Relaxed structures: WMo2

In WMo2, every W atom was replaced by Ti, Nb or Ta. Each began in the structure of WMo2, and the atoms and the lattice relaxed within its symmetry.

WMo2 (Cmmm), relaxed in r2SCAN:
{"group": "Cmmm", "cell": {"a": 4.465, "b": 13.394, "c": 3.156}, "sites": [["Mo", "2a", 0, 0, 0], ["Mo", "2c", 0, 0.5, 0.5], ["Mo", "4j", 0, 0.1665, 0.5], ["W", "4i", 0, 0.3332, 0]]}

TiMo2 (Cmmm), relaxed in PBEsol:
{"group": "Cmmm", "cell": {"a": 4.429, "b": 13.306, "c": 3.109}, "sites": [["Mo", "2a", 0, 0, 0], ["Mo", "2c", 0, 0.5, 0.5], ["Mo", "4j", 0, 0.1634, 0.5], ["Ti", "4i", 0, 0.3322, 0]]}

NbMo2 (Cmmm), relaxed in PBEsol:
{"group": "Cmmm", "cell": {"a": 4.492, "b": 13.455, "c": 3.171}, "sites": [["Mo", "2a", 0, 0, 0], ["Mo", "2c", 0, 0.5, 0.5], ["Mo", "4j", 0, 0.164, 0.5], ["Nb", "4i", 0, 0.334, 0]]}

NbMo2 (Cmmm), held on the lattice of WMo2, relaxed in r2SCAN:
{"group": "Cmmm", "cell": {"a": 4.465, "b": 13.394, "c": 3.156}, "sites": [["Mo", "2a", 0, 0, 0], ["Mo", "2c", 0, 0.5, 0.5], ["Mo", "4j", 0, 0.164, 0.5], ["Nb", "4i", 0, 0.334, 0]]}

NbMo2 (Cmmm), held on the lattice of WMo2, relaxed in PBEsol:
{"group": "Cmmm", "cell": {"a": 4.441, "b": 13.303, "c": 3.138}, "sites": [["Mo", "2a", 0, 0, 0], ["Mo", "2c", 0, 0.5, 0.5], ["Mo", "4j", 0, 0.1643, 0.5], ["Nb", "4i", 0, 0.334, 0]]}
